Computed properties of PdPtS2 (Pmm2)

The starting structure is that of PtS (P4_2/mmc), with 1/2 of the Pt replaced by Pd in one ordered arrangement.

How was it computed?
VASP relaxed the cell in PBEsol, with PBE PAW potentials (S, Pd, Pt), a 450 eV cutoff, Gaussian smearing of 0.02 eV. A copy was also relaxed with the machine-learned potential PET-OMAD-S.

Computing times, on virtual CPUs of a shared server
Method | k-points | One run
PBEsol (VASP) | 8×4×4 | 87 s on 1 CPU
PET-OMAD-S | n/a | under 1 s on 1 CPU
One run is the wall time to compute the 8-atom cell from scratch, at fixed geometry with those k-points, plus any analysis of its bands, orbitals and charges, which differs between methods.

The formation energy's elemental references include the S8 molecule.

Where are the atoms?
data_PdPtS2
_symmetry_space_group_name_H-M 'Pmm2'
_symmetry_Int_Tables_number 25
_cell_length_a 3.474
_cell_length_b 6.083
_cell_length_c 6.945
_cell_angle_alpha 90
_cell_angle_beta 90
_cell_angle_gamma 90
loop_
_atom_site_label
_atom_site_fract_x
_atom_site_fract_y
_atom_site_fract_z
S1 0 0.2509 0.0005
S2 0 0.2488 0.4994
Pd1 0.5 0 0.0005
Pd2 0 0.5 0.7497
Pt1 0 0.5 0.2504
Pt2 0.5 0 0.4996

Pd has 4 S at 2.31 Å; Pt has 4 S at 2.30 to 2.31 Å.

What is known of its stability?
At 0 K, PBEsol finds no imaginary vibration at the zone centre, though PET-OMAD-S finds a vibration that is very soft or unstable.

What does the calculation predict?
Property | PBEsol | PET-OMAD-S
Formation energy (eV/atom) | −0.433 | −0.442
Volume per atom (Å³) | 18.35 | 18.34
Bulk modulus (GPa) | 130 | 116
Highest TO phonon at Γ (cm⁻¹) | 455 | 443

It has no band gap in PBEsol.